Relaxed structures: TiAl2

In TiAl2, every Al atom was replaced by Si, Co, Cu or Ga. Each began in the structure of TiAl2, and the atoms and the lattice relaxed within its symmetry.

TiAl2 (Cmmm), relaxed in PBEsol (GPAW):
{"group": "Cmmm", "cell": {"a": 3.904, "b": 12.059, "c": 3.973}, "sites": [["Al", "2a", 0, 0, 0], ["Al", "2c", 0, 0.5, 0.5], ["Al", "4j", 0, 0.1728, 0.5], ["Ti", "4i", 0, 0.3437, 0]]}

TiSi2 (Cmmm), relaxed in PBEsol (GPAW):
{"group": "Cmmm", "cell": {"a": 3.527, "b": 13.994, "c": 3.485}, "sites": [["Si", "2a", 0, 0, 0], ["Si", "2c", 0, 0.5, 0.5], ["Si", "4j", 0, 0.192, 0.5], ["Ti", "4i", 0, 0.3501, 0]]}

TiCo2 (Cmmm), spin-polarized, relaxed in PBEsol (GPAW):
{"group": "Cmmm", "cell": {"a": 3.579, "b": 11.13, "c": 3.478}, "sites": [["Co", "2a", 0, 0, 0], ["Co", "2c", 0, 0.5, 0.5], ["Co", "4j", 0, 0.1628, 0.5], ["Ti", "4i", 0, 0.3473, 0]]}

TiGa2 (Cmmm), held on the lattice of TiAl2, relaxed in PBEsol (GPAW):
{"group": "Cmmm", "cell": {"a": 3.904, "b": 12.059, "c": 3.973}, "sites": [["Ga", "2a", 0, 0, 0], ["Ga", "2c", 0, 0.5, 0.5], ["Ga", "4j", 0, 0.1768, 0.5], ["Ti", "4i", 0, 0.348, 0]]}
